Crystal record: BiNiO3 (R3c)

The starting structure is Materials Project mp-998527.

Method
PBE: plane-wave DFT (VASP), gave the structure
SevenNet-l3i5: machine-learned potential, relaxed for itself

Computing times, on virtual CPUs of a shared server
Method | k-points | One run
PBE (VASP) | 6×6×6 | 2.3 min on 4 CPUs
SevenNet-l3i5 | n/a | under 1 s on 1 CPU
One run is the wall time to compute the 10-atom cell from scratch, at fixed geometry with those k-points, plus any analysis of its bands, orbitals and charges, which differs between methods.

A machine-learned potential finds that this structure, once disturbed, distorts and gains at least 18 meV per atom. PBE often misses the gap of magnetic compounds like this one. Bulk BiNiO3 was computed with parallel spins. At its relaxed geometry under PBE, one antiparallel start ends about 15 meV per magnetic atom higher, and no other order was tried.

Structure
data_BiNiO3
_symmetry_space_group_name_H-M 'R3c'
_symmetry_Int_Tables_number 161
_cell_length_a 5.51
_cell_length_b 5.51
_cell_length_c 13.42
_cell_angle_alpha 90
_cell_angle_beta 90
_cell_angle_gamma 120
loop_
_atom_site_label
_atom_site_fract_x
_atom_site_fract_y
_atom_site_fract_z
O1 0.1064 0.3501 0.08
Ni1 0 0 0.0074
Bi1 0 0 0.2809

Ni has 6 O at 1.97 to 2.00 Å; Bi has 6 O at 2.36 to 2.42 Å.

Properties
Property | PBE | SevenNet-l3i5
Formation energy (eV/atom) | −0.964 | n/a
Spin moment per atom (μB) | 0.17 | n/a
Volume per atom (Å³) | 11.76 | 12.79
Bulk modulus (GPa) | 123 | 109
Shear modulus (GPa) | 55 | 48
Debye temperature from elasticity (K) | 364 | 346
Highest TO phonon at Γ (cm⁻¹) | 472 | 405

It has no band gap in PBE. In Quantum ESPRESSO, PBE converged to another spin state.

Stability
At 0 K, PBE finds no imaginary vibration at the zone centre, though SevenNet-l3i5 finds it unstable, with imaginary vibration at the zone centre (down to 438i cm⁻¹).